Relaxed structures: In6PAs5

In In6PAs5, one As atom in 10 (site 3 of 3) was replaced by Si, Sn or Te. All runs used one cell of 24 atoms, in which the atoms and the lattice relaxed.

In6PAs5 (P2), relaxed in LDA (VASP):
{"group": "P2", "cell": {"a": 6.01, "b": 6.019, "c": 9.463, "beta": 108.5}, "sites": [["As", "1a", 0, 0.5001, 0], ["As", "2e", 0.1663, 0, 0.3326], ["As", "2e", 0.3349, 0.5, 0.6697], ["In", "1b", 0, 0.7471, 0.5], ["In", "1d", 0.5, 0.2528, 0.5], ["In", "2e", 0.1728, 0.2444, 0.8371], ["In", "2e", 0.3358, 0.7556, 0.1629], ["P", "1c", 0.5, 0.0001, 0]]}

Si substituting for As (site 3 of 3) in In6PAs5 (P2), 1 in 10, relaxed in LDA (VASP):
24
Lattice="5.9933 -0.0028 -5.9827 -5.9933 0.0028 -5.9827 -3.0008 9.004 0" pbc="T T T"
In -1.5 4.502 -10.461
Si 0 0 -8.972
As -2.997 2.981 -8.957
As -0.004 6.023 -8.957
In -1.491 1.422 -7.484
In -4.501 4.528 -7.498
In 1.5 4.476 -7.498
In -1.51 7.582 -7.484
P -2.997 0.017 -5.981
As -5.978 2.995 -5.984
As -0.014 2.986 -5.979
As -2.987 6.018 -5.979
As 2.978 6.009 -5.984
P -0.004 8.987 -5.981
In -4.509 1.422 -4.491
In 1.534 1.464 -4.522
In -1.5 4.502 -4.468
In -4.535 7.54 -4.522
In 1.508 7.582 -4.491
As 0 0 -2.988
As -2.998 2.959 -3.006
As -0.002 6.045 -3.006
In -1.53 1.466 -1.454
In -1.471 7.538 -1.454

Sn substituting for As (site 3 of 3) in In6PAs5 (P2), 1 in 10, relaxed in LDA (VASP):
24
Lattice="6.0047 -0.0037 -6.0206 -6.0047 0.0037 -6.0206 -3.0077 9.1355 0" pbc="T T T"
In -1.504 4.568 -10.522
Sn 0 0 -9.025
As -3.039 3.06 -9.025
As 0.031 6.075 -9.025
In 1.521 4.506 -7.564
In -4.528 4.63 -7.564
In -1.569 1.582 -7.446
In -1.438 7.553 -7.446
As -6.012 3.078 -6.065
As 3.004 6.058 -6.065
P -2.998 0.009 -6.019
As -0.001 3.069 -5.977
As -3.007 6.066 -5.977
P -0.01 9.126 -6.019
In -4.453 1.566 -4.619
In 1.445 7.57 -4.619
In 1.529 1.483 -4.542
In -4.537 7.652 -4.542
In -1.504 4.568 -4.448
As 0 0 -3.01
As -2.973 2.982 -3.014
As -0.034 6.154 -3.014
In -1.522 1.465 -1.463
In -1.486 7.671 -1.463

Te substituting for As (site 3 of 3) in In6PAs5 (P2), 1 in 10, relaxed in LDA (VASP):
24
Lattice="6.0774 -0.034 -6.0824 -6.0774 0.034 -6.0824 -3.0897 9.0684 0" pbc="T T T"
In -1.545 4.534 -10.622
Te 0 0 -9.112
As -3.086 3.028 -9.134
As -0.003 6.041 -9.134
In 1.503 4.501 -7.641
In -4.593 4.568 -7.641
In -1.669 1.62 -7.457
In -1.42 7.449 -7.457
P 3.039 0.012 -6.075
As -6.118 3.073 -6.103
As 3.029 5.995 -6.103
P -6.129 9.057 -6.075
As 0 3.041 -6.047
As -3.09 6.027 -6.047
In -4.433 1.629 -4.73
In 1.344 7.44 -4.73
In 1.519 1.458 -4.592
In -4.609 7.611 -4.592
In -1.545 4.534 -4.524
As 0 0 -3.033
As -3.036 3.002 -3.018
As -0.054 6.066 -3.018
In -1.538 1.471 -1.505
In -1.551 7.598 -1.505
